Relaxed structures from a DFT study of interstitial Ta in Si2ON2 (Cmc21)

They can include metastable forms and reference structures, such as a clean host or a free molecule. Learned potentials proposed many of the starting structures, and made any amorphous part.

A periodic cell (N32O16Si32Ta, charge +3, atomic moments summing to 1.5 μB), relaxed in r2SCAN:
81
Lattice="8.8846 -5.5009 0 -8.8846 -5.5009 0 0 -5.5009 -9.712" pbc="T T T"
O -0.009 -15.269 -9.628
O -4.446 -12.627 -9.425
O 4.427 -12.626 -9.425
O -0.01 -9.818 -9.442
Ta -0.009 -13.267 -9.045
N -6.935 -11.68 -8.961
N -1.818 -11.746 -8.997
N 1.798 -11.746 -8.998
N 6.915 -11.679 -8.961
N -2.518 -8.953 -8.976
N 2.499 -8.952 -8.976
N -2.249 -14.325 -8.934
N 2.231 -14.325 -8.934
Si -6.087 -9.069 -7.265
Si -2.924 -9.051 -7.307
Si 2.904 -9.052 -7.307
Si 6.067 -9.069 -7.265
Si -1.58 -6.338 -7.276
Si 1.559 -6.338 -7.276
O -0.01 -12.184 -7.2
Si -1.667 -11.776 -7.235
Si 1.647 -11.776 -7.235
O -4.509 -9.407 -7.191
O 4.49 -9.407 -7.191
O -0.01 -6.698 -7.083
N -2.511 -13.052 -6.516
N 2.491 -13.052 -6.516
N -7 -10.31 -6.534
N -1.992 -10.286 -6.531
N 1.971 -10.287 -6.531
N 6.98 -10.31 -6.534
N -2.551 -7.554 -6.547
N 2.531 -7.554 -6.547
Si -2.889 -7.406 -4.863
Si 2.87 -7.406 -4.863
Si -1.587 -10.148 -4.848
Si 1.567 -10.148 -4.848
Si -6.013 -7.411 -4.831
Si 5.994 -7.411 -4.83
Si -1.565 -4.663 -4.848
Si 1.545 -4.663 -4.848
O -0.01 -9.813 -4.662
O -4.452 -7.059 -4.59
O 4.432 -7.059 -4.59
O -0.01 -4.308 -4.566
N -1.924 -11.68 -4.119
N 1.904 -11.68 -4.119
N -6.381 -8.936 -4.115
N -2.537 -8.927 -4.116
N 2.518 -8.927 -4.115
N 6.361 -8.936 -4.115
N -1.917 -6.192 -4.119
N 1.897 -6.192 -4.119
Si -2.927 -9.084 -2.461
Si 2.907 -9.084 -2.46
Si -1.573 -6.342 -2.453
Si 1.553 -6.342 -2.453
Si -7.323 -6.334 -2.447
Si 7.303 -6.334 -2.447
Si -2.864 -3.586 -2.443
Si 2.844 -3.586 -2.443
O -0.01 -12.078 -2.132
O -4.479 -9.405 -2.149
O 4.459 -9.405 -2.148
O -0.01 -6.749 -2.09
N -2.02 -10.331 -1.695
N 2 -10.332 -1.695
N -6.409 -7.577 -1.683
N -2.522 -7.575 -1.694
N 2.501 -7.574 -1.694
N 6.389 -7.577 -1.683
N -1.925 -4.831 -1.692
N 1.905 -4.831 -1.692
Si -2.909 -7.406 -0.05
Si 2.889 -7.406 -0.051
Si -7.266 -4.734 -0.061
Si 7.247 -4.734 -0.061
Si -1.56 -4.632 -0.037
Si 1.541 -4.632 -0.037
Si -2.877 -1.941 -0.021
Si 2.857 -1.941 -0.021

A periodic cell (N32O16Si32Ta, charge +1), relaxed in r2SCAN:
81
Lattice="8.8846 -5.5009 0 -8.8846 -5.5009 0 0 -5.5009 -9.712" pbc="T T T"
Si -7.363 -10.206 -9.639
Si 7.367 -10.206 -9.639
O 0.001 -9.851 -9.482
O -4.409 -12.681 -9.447
O 4.411 -12.678 -9.448
N -6.901 -11.763 -9.006
N 6.903 -11.763 -9.007
N -1.931 -11.693 -8.954
N 1.933 -11.693 -8.954
N -2.497 -8.973 -8.959
N 2.497 -8.972 -8.959
N -2.429 -14.414 -8.875
N 2.433 -14.413 -8.876
Ta 0.001 -14.946 -7.556
Si -1.614 -6.295 -7.354
Si 1.617 -6.294 -7.353
Si -1.58 -11.861 -7.285
Si 1.582 -11.861 -7.285
Si -2.788 -9.096 -7.28
Si 2.79 -9.095 -7.28
Si -5.906 -9.037 -7.256
Si 5.909 -9.038 -7.255
O 0 -12.41 -7.128
O -4.365 -9.423 -6.999
O 4.367 -9.424 -7
O 0.001 -6.328 -7.038
N -2.572 -13.041 -6.507
N 2.573 -13.041 -6.507
N -6.915 -10.273 -6.543
N -1.845 -10.337 -6.526
N 1.847 -10.337 -6.526
N 6.917 -10.274 -6.542
N -2.416 -7.577 -6.529
N 2.419 -7.576 -6.529
Si -2.818 -7.446 -4.851
Si 2.821 -7.446 -4.851
O 0.002 -4.27 -4.863
Si -1.558 -10.205 -4.824
Si 1.56 -10.205 -4.824
Si -5.967 -7.414 -4.824
Si 5.97 -7.414 -4.823
Si -1.599 -4.67 -4.841
Si 1.603 -4.67 -4.842
O -4.389 -7.107 -4.606
O 4.393 -7.108 -4.604
O 0.002 -9.899 -4.531
N -1.966 -11.701 -4.076
N 1.97 -11.702 -4.076
N -2.475 -8.952 -4.092
N 2.478 -8.952 -4.093
N -6.365 -8.944 -4.1
N 6.369 -8.944 -4.099
N -1.898 -6.188 -4.104
N 1.901 -6.187 -4.104
Si -2.846 -9.125 -2.409
Si 2.848 -9.125 -2.409
Si -7.302 -6.353 -2.396
Si -1.566 -6.355 -2.416
Si 1.568 -6.355 -2.417
Si 7.305 -6.353 -2.396
Si -2.892 -3.614 -2.427
Si 2.895 -3.614 -2.427
O 0.001 -12.195 -2.175
O -4.425 -9.444 -2.188
O 4.427 -9.444 -2.188
O 0.001 -6.659 -2.162
N -6.361 -7.612 -1.685
N -2.481 -7.603 -1.667
N 2.483 -7.603 -1.668
N 6.364 -7.612 -1.685
N -1.953 -4.847 -1.678
N 1.954 -4.847 -1.678
N -1.966 -10.368 -1.625
N 1.969 -10.368 -1.625
O 0.002 -9.456 -0.109
Si -2.833 -7.438 0.001
Si 2.835 -7.437 0
Si -1.566 -4.69 -0.012
Si 1.567 -4.69 -0.012
Si -2.912 -1.989 -0.029
Si 2.914 -1.989 -0.029

A periodic cell (N32O16Si32Ta, charge +1, atomic moments summing to 1.4 μB), relaxed in r2SCAN:
81
Lattice="8.8846 -5.5009 0 -8.8846 -5.5009 0 0 -5.5009 -9.712" pbc="T T T"
Si 7.328 -10.168 -9.626
O 0.039 -15.153 -9.546
O -4.472 -12.575 -9.454
O 4.46 -12.577 -9.466
O -0.003 -9.892 -9.457
N -2.608 -14.454 -8.96
N 2.61 -14.46 -8.974
N -6.977 -11.716 -8.994
N -1.949 -11.72 -8.959
N 1.938 -11.723 -8.973
N 6.97 -11.743 -8.998
N -2.487 -8.963 -8.965
N 2.47 -8.955 -8.973
Si -1.577 -11.889 -7.292
Si 1.569 -11.894 -7.304
Si -2.755 -9.092 -7.28
Si 2.761 -9.107 -7.294
Si -5.869 -9.048 -7.299
Si 5.874 -9.042 -7.284
Si -1.611 -6.254 -7.332
Si 1.627 -6.295 -7.321
Ta -0.048 -15.041 -7.23
O -0.003 -12.454 -7.102
O -4.325 -9.399 -6.986
O 4.327 -9.406 -6.999
O 0.011 -6.291 -6.944
N 1.82 -10.356 -6.551
N 2.588 -13.055 -6.542
N -2.59 -13.048 -6.519
N -6.813 -10.295 -6.537
N -1.821 -10.349 -6.538
N 6.777 -10.295 -6.492
N -2.373 -7.58 -6.525
N 2.397 -7.597 -6.528
Si -5.962 -7.422 -4.855
Si -2.81 -7.45 -4.856
Si 2.822 -7.448 -4.86
Si 1.633 -4.673 -4.853
O -0.009 -4.323 -4.932
Si -1.552 -10.205 -4.835
Si 1.559 -10.212 -4.849
Si 5.969 -7.41 -4.831
Si -1.651 -4.676 -4.828
O -4.386 -7.12 -4.626
O 4.39 -7.108 -4.611
O 0.006 -9.899 -4.527
N -1.976 -11.692 -4.078
N 1.979 -11.707 -4.105
N -2.469 -8.954 -4.096
N 2.486 -8.96 -4.118
N -6.383 -8.931 -4.096
N 6.388 -8.919 -4.077
N -1.909 -6.189 -4.087
N 1.901 -6.188 -4.108
Si -2.849 -9.114 -2.414
Si 2.871 -9.106 -2.443
Si -7.306 -6.351 -2.432
Si -1.572 -6.354 -2.406
Si 1.567 -6.352 -2.422
Si 7.314 -6.333 -2.4
Si -2.874 -3.594 -2.41
Si 2.887 -3.602 -2.423
O 0.006 -12.189 -2.208
O -4.43 -9.443 -2.198
O 4.442 -9.434 -2.194
O 0 -6.677 -2.158
N 1.955 -10.344 -1.68
N -6.376 -7.595 -1.685
N -2.518 -7.584 -1.675
N 2.513 -7.588 -1.694
N 6.384 -7.59 -1.676
N -1.943 -4.839 -1.672
N 1.942 -4.839 -1.684
N -1.92 -10.329 -1.626
Si -2.91 -7.432 -0.012
Si 2.902 -7.431 -0.028
Si -7.274 -4.665 0
Si -1.573 -4.707 -0.001
Si 1.563 -4.706 -0.013
Si -2.87 -1.96 -0.017
Si 2.86 -1.952 -0.02

A periodic cell (N32O16Si32Ta, charge -1), relaxed in r2SCAN:
81
Lattice="8.8846 -5.5009 0 -8.8846 -5.5009 0 0 -5.5009 -9.712" pbc="T T T"
Si 2.846 -12.882 -9.674
Si -7.392 -10.117 -9.676
Si 1.592 -10.099 -9.693
Si 2.819 -7.303 -9.668
O -0.122 -15.244 -9.483
O 4.435 -12.691 -9.45
O -4.467 -12.484 -9.498
O -0.005 -9.888 -9.522
N -2.687 -14.486 -9.109
N 6.937 -11.765 -9.145
N -1.906 -11.753 -9.007
N -2.532 -9.003 -9.004
N 2.356 -14.345 -8.86
N -7.047 -11.611 -8.929
N 2.012 -11.585 -8.918
N 2.443 -8.82 -8.931
O -0.176 -7.571 -7.583
Si -1.495 -6.536 -7.47
Si 5.895 -9.155 -7.42
Si -1.531 -11.894 -7.342
Si 1.639 -11.731 -7.255
Si -2.885 -9.126 -7.319
Si 2.748 -8.92 -7.253
Si 1.029 -6.438 -7.346
Si -5.994 -8.949 -7.21
O 0.069 -12.229 -7.058
O -4.468 -9.465 -7.066
O 4.334 -9.263 -7.014
N 6.879 -10.451 -6.906
Ta -0.119 -4.187 -6.885
N -2.371 -13.221 -6.62
N -1.95 -10.393 -6.584
N -2.563 -7.604 -6.585
N 2.665 -12.883 -6.497
N 1.868 -10.206 -6.511
N 2.309 -7.421 -6.511
N -7.066 -9.956 -6.334
Si -1.612 -10.211 -4.901
Si 6.062 -7.55 -4.936
Si -2.786 -7.357 -4.902
Si 2.848 -7.335 -4.889
Si 1.536 -10.092 -4.83
Si -5.903 -7.294 -4.796
O 4.474 -7.205 -4.803
Si -1.098 -4.593 -4.705
O -0.051 -9.874 -4.593
Si 1.561 -4.549 -4.617
O -4.335 -6.957 -4.538
N -1.966 -11.744 -4.18
N -2.526 -8.939 -4.178
N -1.749 -6.198 -4.156
N 1.993 -11.578 -4.071
N 6.457 -9.014 -4.14
N 2.418 -8.825 -4.084
N -6.282 -8.789 -4.033
N 2.094 -6.082 -4.022
O 0.205 -4.325 -3.651
Si -2.855 -9.061 -2.501
Si 7.284 -6.378 -2.501
Si -1.491 -6.338 -2.469
Si -2.887 -3.647 -2.504
Si 2.837 -9.023 -2.425
Si -7.33 -6.266 -2.412
Si 1.626 -6.251 -2.382
Si 2.912 -3.475 -2.365
O 4.405 -9.429 -2.264
O -0.016 -12.146 -2.243
O -4.41 -9.323 -2.142
O 0.069 -6.649 -2.099
N -1.965 -10.347 -1.786
N 6.345 -7.625 -1.76
N -2.458 -7.569 -1.737
N -1.982 -4.867 -1.696
N 1.884 -10.241 -1.642
N -6.398 -7.477 -1.631
N 2.521 -7.526 -1.63
N 2.044 -4.76 -1.611
Si -2.919 -7.418 -0.085
Si 7.2 -4.717 -0.103
Si -2.892 -2.005 -0.087
Si -1.573 -4.717 -0.042

A periodic cell (N32O16Si32Ta, charge -1, atomic moments summing to 1.3 μB), relaxed in r2SCAN:
81
Lattice="8.8846 -5.5009 0 -8.8846 -5.5009 0 0 -5.5009 -9.712" pbc="T T T"
Si 2.798 -7.352 -9.71
O -0.038 -15.171 -9.502
O -4.493 -12.556 -9.48
O 4.488 -12.596 -9.483
O -0.012 -9.927 -9.491
N -2.595 -14.462 -9.004
N 2.503 -14.391 -8.968
N -1.976 -11.712 -8.974
N 7.022 -11.686 -9.026
N -7.043 -11.617 -8.992
N 2.012 -11.638 -8.962
N -2.476 -8.94 -8.974
N 2.427 -8.864 -8.964
Si -1.567 -11.854 -7.326
Si 1.621 -11.794 -7.31
Si -5.951 -9.077 -7.295
Si -2.817 -9.056 -7.295
Si 5.903 -9.146 -7.325
Si 2.756 -8.964 -7.287
O -0.029 -7.376 -7.287
Si -1.366 -6.367 -7.338
Si 1.259 -6.29 -7.315
O 0.034 -12.284 -7.132
O -4.395 -9.425 -7.054
O 4.335 -9.321 -7.032
Ta 8.798 -9.406 -6.829
N -2.378 -13.179 -6.56
N -1.906 -10.351 -6.56
N 6.856 -10.372 -6.597
N 1.876 -10.272 -6.553
N -2.495 -7.542 -6.57
N 2.429 -7.451 -6.561
N 2.518 -13.05 -6.548
N -6.961 -10.254 -6.539
Si -1.58 -10.178 -4.873
Si 1.564 -10.123 -4.865
Si 6.043 -7.484 -4.879
Si -6.003 -7.406 -4.856
Si -2.84 -7.38 -4.905
Si 2.848 -7.333 -4.913
O 4.465 -7.117 -4.73
Si -1.259 -4.631 -4.724
Si 1.298 -4.577 -4.736
O -0.014 -9.854 -4.591
O -4.426 -7.085 -4.625
N -2.51 -8.928 -4.151
N -1.951 -11.7 -4.14
N 1.971 -11.631 -4.125
N 6.428 -8.96 -4.11
N -6.441 -8.879 -4.104
N 2.481 -8.865 -4.14
N -1.869 -6.196 -4.129
N 1.93 -6.128 -4.116
O 0.022 -4.454 -3.599
Si -2.888 -9.063 -2.481
Si 2.865 -9.018 -2.47
Si -7.311 -6.284 -2.455
Si 7.305 -6.337 -2.464
Si -2.862 -3.596 -2.454
Si -1.538 -6.336 -2.447
Si 1.547 -6.279 -2.446
Si 2.842 -3.537 -2.444
O 0.001 -12.107 -2.227
O -4.462 -9.363 -2.233
O 4.432 -9.373 -2.233
O 0.01 -6.72 -2.087
N -1.97 -10.318 -1.726
N 1.924 -10.258 -1.709
N -2.514 -7.57 -1.701
N 6.408 -7.586 -1.696
N -6.403 -7.521 -1.682
N 2.524 -7.517 -1.695
N -2.005 -4.858 -1.665
N 1.983 -4.798 -1.656
Si 7.278 -4.665 -0.054
Si -2.931 -7.424 -0.04
Si 2.911 -7.384 -0.029
Si -1.59 -4.698 -0.022
Si -7.334 -4.611 -0.036
Si 1.577 -4.645 -0.014
Si -2.818 -1.922 -0.018

A periodic cell (N32O16Si32Ta, charge -3), relaxed in r2SCAN:
81
Lattice="8.8846 -5.5009 0 -8.8846 -5.5009 0 0 -5.5009 -9.712" pbc="T T T"
O 0 -15.141 -9.573
O -4.504 -12.568 -9.492
O 4.487 -12.561 -9.491
O -0.006 -9.953 -9.499
N -2.565 -14.415 -9.014
N 2.569 -14.431 -9.021
N -7.058 -11.66 -9.04
N -2.009 -11.67 -8.957
N 1.984 -11.688 -8.956
N 7.041 -11.642 -9.031
N -2.447 -8.886 -8.966
N 2.44 -8.903 -8.967
O -0.007 -7.465 -7.51
Si 1.583 -11.856 -7.303
Si -1.612 -11.839 -7.302
Si -5.934 -9.154 -7.335
Si 5.926 -9.136 -7.33
Si -2.764 -8.984 -7.282
Si 2.757 -9.004 -7.282
Si -1.236 -6.306 -7.322
Si 1.237 -6.322 -7.328
O -0.017 -12.258 -7.112
O -4.345 -9.308 -7.07
O 4.339 -9.329 -7.072
Ta 0.015 -4.029 -6.681
N -2.488 -13.114 -6.557
N 2.438 -13.145 -6.555
N -6.791 -10.401 -6.643
N 6.802 -10.371 -6.624
N -1.906 -10.315 -6.551
N 1.896 -10.335 -6.551
N -2.395 -7.498 -6.547
N 2.383 -7.521 -6.547
Si 1.576 -10.162 -4.868
Si -1.588 -10.149 -4.867
Si -6.025 -7.481 -4.872
Si 5.996 -7.461 -4.869
Si -2.828 -7.322 -4.913
Si 2.805 -7.33 -4.911
O -4.445 -7.099 -4.712
O 4.416 -7.087 -4.692
Si 1.203 -4.557 -4.715
Si -1.236 -4.546 -4.739
O -0.005 -9.873 -4.596
N -1.989 -11.663 -4.134
N 1.967 -11.68 -4.135
N -6.392 -8.939 -4.075
N -2.494 -8.88 -4.139
N 2.483 -8.893 -4.141
N 6.373 -8.921 -4.082
N -1.923 -6.126 -4.105
N 1.889 -6.142 -4.102
O -0.019 -4.492 -3.464
Si -2.862 -9.02 -2.468
Si 2.851 -9.032 -2.47
Si -7.31 -6.319 -2.463
Si -1.534 -6.263 -2.455
Si 7.294 -6.306 -2.463
Si 1.518 -6.281 -2.449
Si -2.883 -3.556 -2.439
Si 2.871 -3.57 -2.436
O -0.01 -12.113 -2.249
O -4.426 -9.359 -2.184
O 4.417 -9.357 -2.187
O -0.011 -6.728 -2.037
N -1.938 -10.277 -1.726
N 1.933 -10.292 -1.73
N -6.408 -7.557 -1.686
N -2.517 -7.517 -1.703
N 2.499 -7.532 -1.701
N 6.388 -7.541 -1.686
N -2.032 -4.815 -1.635
N 2.02 -4.832 -1.634
Si -2.929 -7.397 -0.042
Si 2.916 -7.408 -0.041
Si -1.598 -4.667 -0.005
Si 1.583 -4.68 -0.004
Si -7.318 -4.639 -0.045
Si 7.314 -4.627 -0.041
Si -2.801 -1.865 -0.001
Si 2.787 -1.881 -0.004

A periodic cell (N32O16Si32Ta, charge +5), relaxed in r2SCAN:
81
Lattice="8.8846 -5.5009 0 -8.8846 -5.5009 0 0 -5.5009 -9.712" pbc="T T T"
O -0.003 -15.049 -9.648
Ta -0.009 -13.032 -9.483
O -0.005 -9.939 -9.46
O -4.482 -12.587 -9.421
O 4.469 -12.578 -9.425
N -1.821 -11.772 -9.046
N 1.806 -11.778 -9.046
N -2.276 -14.327 -8.902
N 2.286 -14.339 -8.904
N -6.989 -11.67 -8.939
N 6.976 -11.664 -8.937
N -2.493 -8.933 -8.948
N 2.482 -8.939 -8.949
O -0.008 -12.39 -7.489
Si -1.667 -11.837 -7.256
Si 1.657 -11.843 -7.258
Si -2.885 -9.068 -7.277
Si 2.878 -9.072 -7.28
O -4.468 -9.439 -7.155
O 4.465 -9.439 -7.168
Si -6.047 -9.107 -7.222
Si 6.043 -9.102 -7.221
Si -1.562 -6.343 -7.237
Si 1.553 -6.347 -7.239
O -0.005 -6.707 -7.021
N -1.916 -10.33 -6.554
N 1.912 -10.336 -6.555
N -2.528 -13.068 -6.503
N 2.515 -13.074 -6.504
N -6.984 -10.329 -6.492
N 6.978 -10.324 -6.491
N -2.526 -7.571 -6.518
N 2.517 -7.576 -6.52
Si -1.568 -10.182 -4.846
Si 1.561 -10.186 -4.847
Si -5.975 -7.418 -4.814
Si -2.859 -7.426 -4.838
Si 2.849 -7.43 -4.839
Si 5.964 -7.413 -4.812
Si -1.555 -4.656 -4.809
Si 1.547 -4.661 -4.81
O -0.003 -9.841 -4.623
O -4.415 -7.052 -4.556
O 4.403 -7.052 -4.555
O -0.003 -4.284 -4.524
N -1.931 -11.699 -4.11
N 1.919 -11.705 -4.111
N -6.333 -8.954 -4.1
N -2.517 -8.953 -4.108
N 2.511 -8.958 -4.109
N 6.326 -8.949 -4.099
N -1.855 -6.219 -4.063
N 1.843 -6.224 -4.064
Si -2.876 -9.129 -2.456
Si 2.866 -9.132 -2.456
Si -7.332 -6.366 -2.444
Si 7.32 -6.362 -2.443
Si -1.614 -6.31 -2.396
Si 1.602 -6.315 -2.397
Si -2.908 -3.561 -2.43
Si 2.897 -3.565 -2.431
O -0.006 -12.148 -2.136
O -4.428 -9.355 -2.092
O 4.418 -9.354 -2.092
N -1.972 -10.353 -1.678
N 1.964 -10.359 -1.679
N -6.403 -7.581 -1.664
N 6.391 -7.576 -1.663
O -0.007 -6.683 -1.721
N -1.975 -4.815 -1.675
N 1.966 -4.821 -1.675
N -2.397 -7.638 -1.613
N 2.384 -7.644 -1.614
Si -2.972 -7.441 -0.019
Si 2.96 -7.446 -0.02
Si -7.255 -4.716 -0.039
Si 7.25 -4.714 -0.04
Si -1.582 -4.602 -0.036
Si 1.571 -4.609 -0.036
Si -2.831 -1.919 -0.002
Si 2.817 -1.925 -0.002

A periodic cell (N32O16Si32Ta, charge -2, atomic moments summing to 0.7 μB), relaxed in r2SCAN:
81
Lattice="8.8846 -5.5009 0 -8.8846 -5.5009 0 0 -5.5009 -9.712" pbc="T T T"
Si 1.592 -10.145 -9.71
Si 2.785 -7.337 -9.696
O -0.065 -15.16 -9.518
O 4.478 -12.605 -9.475
O -4.502 -12.522 -9.498
O -0.003 -9.937 -9.502
N -2.643 -14.449 -9.058
N 7.031 -11.7 -9.084
N 2.491 -14.392 -8.964
N -1.971 -11.715 -8.974
N -7.049 -11.614 -8.975
N -2.47 -8.934 -8.978
N 2.435 -8.859 -8.953
N 2.008 -11.642 -8.945
O -0.029 -7.464 -7.489
Si 5.907 -9.151 -7.369
Si -1.32 -6.397 -7.387
Si -1.565 -11.872 -7.32
Si 1.621 -11.808 -7.291
Si -5.942 -9.088 -7.295
Si -2.791 -9.043 -7.294
Si 2.746 -8.958 -7.27
Si 1.186 -6.29 -7.291
O 0.035 -12.28 -7.106
O -4.369 -9.388 -7.071
O 4.333 -9.295 -7.038
N 6.85 -10.41 -6.777
Ta -0.112 -4.038 -6.743
N -2.401 -13.184 -6.569
N -1.901 -10.355 -6.565
N -2.448 -7.535 -6.57
N 2.534 -13.054 -6.541
N -6.874 -10.276 -6.525
N 1.887 -10.284 -6.54
N 2.371 -7.464 -6.533
Si -1.585 -10.173 -4.879
Si 1.57 -10.139 -4.855
Si 6.036 -7.499 -4.887
Si -2.801 -7.33 -4.913
Si 2.837 -7.344 -4.901
Si -5.981 -7.42 -4.85
Si 1.322 -4.612 -4.76
O 4.455 -7.134 -4.738
O -0.012 -9.875 -4.591
O -4.402 -7.063 -4.642
Si -1.157 -4.517 -4.635
N -2.489 -8.896 -4.16
N -1.974 -11.694 -4.15
N 1.981 -11.646 -4.113
N 6.399 -8.955 -4.075
N -6.405 -8.897 -4.103
N 2.474 -8.877 -4.121
N -1.849 -6.135 -4.128
N 1.953 -6.137 -4.087
O 0.097 -4.441 -3.501
Si -2.879 -9.039 -2.494
Si -1.537 -6.305 -2.455
Si 7.281 -6.333 -2.472
Si 2.834 -9.028 -2.447
Si -7.326 -6.294 -2.447
Si 1.543 -6.264 -2.433
Si -2.903 -3.591 -2.439
Si 2.849 -3.534 -2.442
O -0.021 -12.12 -2.245
O 4.399 -9.392 -2.189
O -4.449 -9.339 -2.229
O 0.005 -6.703 -2.063
N -1.971 -10.304 -1.747
N 1.891 -10.266 -1.693
N 6.366 -7.574 -1.707
N -6.419 -7.527 -1.668
N -2.516 -7.541 -1.722
N 2.502 -7.521 -1.68
N -2.02 -4.842 -1.653
N 2.027 -4.806 -1.629
Si -2.943 -7.407 -0.062
Si 7.257 -4.658 -0.066
Si 2.898 -7.392 -0.018
Si -1.586 -4.696 -0.016
Si -7.364 -4.615 -0.008
Si -2.826 -1.92 -0.028

A periodic cell (N32O16Si32Ta, atomic moments summing to 0.7 μB), relaxed in r2SCAN:
81
Lattice="8.8846 -5.5009 0 -8.8846 -5.5009 0 0 -5.5009 -9.712" pbc="T T T"
Si 2.82 -12.873 -9.663
Si -7.407 -10.106 -9.671
Si 1.587 -10.073 -9.693
Si 2.846 -7.283 -9.656
O -4.438 -12.484 -9.486
O -0.012 -9.864 -9.521
O -0.15 -15.305 -9.423
O 4.411 -12.746 -9.437
N 6.88 -11.811 -9.172
N 6.195 -9.012 -9.117
N -1.872 -11.782 -9.018
N -2.559 -9.048 -9.015
N -7.042 -11.598 -8.924
N 2.019 -11.556 -8.915
N 2.435 -8.793 -8.924
N 2.289 -14.318 -8.828
O -0.255 -7.439 -7.452
Si -1.676 -6.585 -7.501
Si -1.503 -11.917 -7.353
Si 5.889 -9.194 -7.434
Si 1.045 -6.415 -7.366
Si -2.946 -9.197 -7.335
Si 1.667 -11.705 -7.246
Si -6.01 -8.911 -7.189
Si 2.747 -8.9 -7.25
O 0.102 -12.244 -7.054
O -4.528 -9.547 -7.087
O 4.335 -9.249 -7.015
N 6.881 -10.496 -6.925
Ta -0.112 -4.093 -6.924
N -2.29 -13.291 -6.629
N -1.973 -10.433 -6.591
N -2.675 -7.66 -6.602
N 2.729 -12.831 -6.489
N 1.859 -10.176 -6.506
N 2.299 -7.391 -6.515
N -7.127 -9.817 -6.253
Si 6.078 -7.576 -4.954
Si -1.624 -10.236 -4.907
Si -2.797 -7.387 -4.904
Si 2.862 -7.317 -4.895
O 4.493 -7.225 -4.861
Si 1.523 -10.065 -4.825
Si -5.864 -7.234 -4.778
Si -1.133 -4.622 -4.714
O -0.069 -9.872 -4.602
Si 1.673 -4.479 -4.555
O -4.302 -6.89 -4.497
N -1.951 -11.778 -4.19
N 6.449 -9.051 -4.16
N -2.554 -8.968 -4.185
N -1.697 -6.242 -4.193
N 1.999 -11.546 -4.06
N 2.4 -8.791 -4.081
N -6.2 -8.735 -3.993
N 2.162 -6.038 -4.014
O 0.229 -4.301 -3.761
Si -2.838 -9.083 -2.497
Si -1.463 -6.362 -2.485
Si 7.293 -6.413 -2.509
Si -2.901 -3.682 -2.519
Si 2.827 -9.01 -2.425
Si -7.328 -6.252 -2.404
Si 1.662 -6.229 -2.379
O 4.39 -9.451 -2.284
Si 2.956 -3.439 -2.322
O -0.006 -12.175 -2.239
O -4.382 -9.323 -2.073
O 0.103 -6.623 -2.128
N -1.947 -10.377 -1.796
N 6.332 -7.658 -1.783
N -2.418 -7.593 -1.745
N -1.977 -4.893 -1.718
N 1.854 -10.214 -1.633
N 2.53 -7.513 -1.623
N -6.369 -7.439 -1.615
N 2.045 -4.725 -1.614
Si -2.898 -7.438 -0.094
Si 7.174 -4.757 -0.111
Si -1.569 -4.74 -0.057
Si -2.933 -2.061 -0.12

A periodic cell (N32O16Si32Ta, charge +2, atomic moments summing to 0.7 μB), relaxed in r2SCAN:
81
Lattice="8.8846 -5.5009 0 -8.8846 -5.5009 0 0 -5.5009 -9.712" pbc="T T T"
O -0.009 -15.31 -9.58
O -0.01 -9.793 -9.458
O -4.423 -12.631 -9.44
O 4.404 -12.63 -9.44
Ta -0.01 -13.292 -8.96
N -6.916 -11.68 -8.964
N -1.838 -11.718 -8.991
N 1.819 -11.719 -8.991
N 6.897 -11.679 -8.965
N -2.526 -8.948 -8.977
N 2.506 -8.947 -8.977
N -2.293 -14.347 -8.934
N 2.274 -14.347 -8.934
Si -6.081 -9.065 -7.27
Si -2.921 -9.063 -7.305
Si 2.902 -9.063 -7.304
Si 6.062 -9.065 -7.27
Si -1.585 -6.336 -7.285
Si 1.565 -6.336 -7.285
Si -1.646 -11.798 -7.248
Si 1.626 -11.799 -7.249
O -4.504 -9.408 -7.164
O 4.484 -9.408 -7.164
O -0.01 -12.09 -7.095
O -0.01 -6.687 -7.104
N -2.522 -13.052 -6.513
N 2.502 -13.053 -6.513
N -6.991 -10.314 -6.535
N -2.007 -10.3 -6.53
N 1.987 -10.301 -6.53
N 6.971 -10.313 -6.535
N -2.543 -7.559 -6.547
N 2.522 -7.559 -6.547
Si -1.589 -10.157 -4.86
Si 1.57 -10.157 -4.86
Si -2.884 -7.409 -4.865
Si 2.864 -7.409 -4.865
Si -1.567 -4.662 -4.855
Si 1.547 -4.662 -4.855
Si -6.01 -7.411 -4.835
Si 5.99 -7.41 -4.835
O -0.01 -9.829 -4.666
O -4.446 -7.067 -4.584
O 4.426 -7.066 -4.585
O -0.01 -4.304 -4.58
N -1.935 -11.68 -4.113
N 1.915 -11.68 -4.113
N -6.382 -8.934 -4.115
N -2.527 -8.928 -4.119
N 2.508 -8.928 -4.119
N 6.362 -8.934 -4.115
N -1.92 -6.186 -4.125
N 1.9 -6.187 -4.124
Si -2.919 -9.079 -2.463
Si 2.899 -9.079 -2.462
Si -1.574 -6.339 -2.456
Si 1.553 -6.339 -2.456
Si -7.32 -6.332 -2.444
Si 7.301 -6.332 -2.443
Si -2.869 -3.586 -2.443
Si 2.848 -3.586 -2.443
O -4.473 -9.418 -2.163
O 4.453 -9.418 -2.162
O -0.01 -12.101 -2.144
O -0.011 -6.726 -2.137
N -2.003 -10.323 -1.696
N 1.982 -10.324 -1.695
N -6.397 -7.573 -1.684
N -2.539 -7.564 -1.714
N 2.518 -7.564 -1.714
N 6.376 -7.573 -1.684
N -1.926 -4.825 -1.694
N 1.905 -4.825 -1.694
Si -2.87 -7.41 -0.052
Si 2.851 -7.411 -0.053
Si -7.27 -4.725 -0.053
Si 7.251 -4.725 -0.054
Si -1.563 -4.633 -0.034
Si 1.544 -4.633 -0.033
Si -2.9 -1.938 -0.02
Si 2.881 -1.938 -0.02
